Relaxed structures: Hf3ZrCN3

Films of Hf3ZrCN3 with (11-20) faces were cut to different thicknesses. Each has the bulk's composition, and bare surfaces. The in-plane lattice was held at the bulk's, and all atoms relaxed.

The (11-20) surface of Hf3ZrCN3 (R3m), 4.9 Å film, relaxed in PBE:
24
Lattice="10.7645 0 0 -0.9777 5.5332 0 0 0 16.2441" pbc="T T F"
C -0.482 2.743 6.47
Hf 9.299 0.657 6.6
N 2.48 1.353 6.621
Zr 6.446 2.225 6.625
Hf 3.393 3.458 6.603
N 7.308 4.134 6.59
Hf 0.513 4.907 6.583
N 4.31 5.381 6.586
Hf 3.939 0.704 8.122
N 7.885 1.369 8.122
Hf 0.953 2.091 8.122
N 4.825 2.795 8.122
Hf 8.861 3.445 8.122
N 1.959 4.164 8.122
Zr 5.835 4.887 8.122
C -0.962 5.529 8.122
Hf 9.299 0.657 9.644
N 2.48 1.353 9.623
Zr 6.446 2.225 9.619
Hf 3.393 3.458 9.642
N 7.308 4.134 9.654
Hf 0.513 4.907 9.661
N 4.31 5.381 9.658
C -0.482 2.743 9.774

The (11-20) surface of Hf3ZrCN3 (R3m), 6.5 Å film, relaxed in PBE:
32
Lattice="10.7645 0 0 -0.9777 5.5332 0 0 0 17.8661" pbc="T T F"
C -0.482 2.779 6.517
N 2.5 1.372 6.637
Zr 6.369 2.162 6.564
Hf 3.481 3.449 6.633
N 7.29 4.153 6.594
N 4.361 5.452 6.593
Hf 9.238 0.679 6.655
Hf 0.518 4.855 6.656
C 0 0.002 8.046
Hf 3.951 0.683 8.027
Hf 0.964 2.083 8.004
Hf 8.811 3.456 8.023
N 1.977 4.159 8.047
N 7.852 1.373 8.069
N 4.839 2.764 8.095
Zr 5.86 4.845 8.123
Zr 6.349 2.078 9.743
Hf 9.3 0.69 9.843
N 2.466 1.392 9.819
C -0.489 2.769 9.82
Hf 3.463 3.45 9.839
N 7.363 4.14 9.797
N 4.35 5.53 9.772
Hf 0.475 4.85 9.862
Hf 3.97 0.682 11.233
Hf 1.007 2.088 11.21
Hf 8.749 3.445 11.211
N 2.011 4.139 11.23
C 0.007 0.013 11.349
N 7.779 1.386 11.272
N 4.85 2.685 11.273
Zr 5.88 4.929 11.302

The (11-20) surface of Hf3ZrCN3 (R3m), 8.1 Å film, relaxed in PBE:
40
Lattice="10.7645 0 0 -0.9777 5.5332 0 0 0 19.4882" pbc="T T F"
C -0.477 2.773 6.494
Hf 9.284 0.675 6.63
N 2.498 1.399 6.645
Zr 6.386 2.164 6.649
Hf 3.402 3.447 6.631
N 7.305 4.138 6.607
Hf 0.515 4.84 6.612
N 4.349 5.457 6.631
Hf 3.924 0.705 8.037
Zr 5.864 4.85 8.044
N 7.859 1.37 8.071
Hf 0.947 2.074 8.053
N 4.837 2.774 8.087
Hf 8.844 3.446 8.057
N 1.977 4.161 8.078
C -0.969 5.528 8.063
Hf 9.315 0.683 9.744
N 2.48 1.397 9.744
Zr 6.363 2.068 9.744
C -0.473 2.766 9.744
Hf 3.432 3.466 9.744
N 7.345 4.146 9.744
Hf 0.475 4.84 9.744
N 4.354 5.53 9.744
N 7.859 1.37 11.417
Hf 0.947 2.074 11.435
N 4.837 2.774 11.401
Hf 8.844 3.446 11.431
N 1.977 4.161 11.41
Zr 5.864 4.85 11.444
C -0.969 5.528 11.425
Hf 3.924 0.705 11.451
N 2.498 1.399 12.843
Zr 6.386 2.164 12.839
Hf 9.284 0.675 12.858
Hf 3.402 3.447 12.857
N 7.305 4.138 12.881
Hf 0.515 4.84 12.876
N 4.349 5.457 12.857
C -0.477 2.773 12.994
